Relaxed structures: V6GeSi

In V6GeSi, a fraction x of the Ge atoms was replaced by Sn. Every composition used one cell of 16 atoms with 2 of these sites, and the atoms and the lattice relaxed.

V12SnGeSi2 (Fm-3), relaxed in PBEsol (VASP):
{"group": "Fm-3", "cell": {"a": 9.47}, "sites": [["Ge", "4b", 0, 0, 0.5], ["Si", "8c", 0.25, 0.25, 0.25], ["Sn", "4a", 0, 0, 0], ["V", "48h", 0, 0.1302, 0.2568]]}

V6SnSi (Pm-3), relaxed in PBE (Quantum ESPRESSO):
{"group": "Pm-3", "cell": {"a": 4.835}, "sites": [["Si", "1a", 0, 0, 0], ["Sn", "1b", 0.5, 0.5, 0.5], ["V", "6f", 0, 0.5, 0.2338]]}
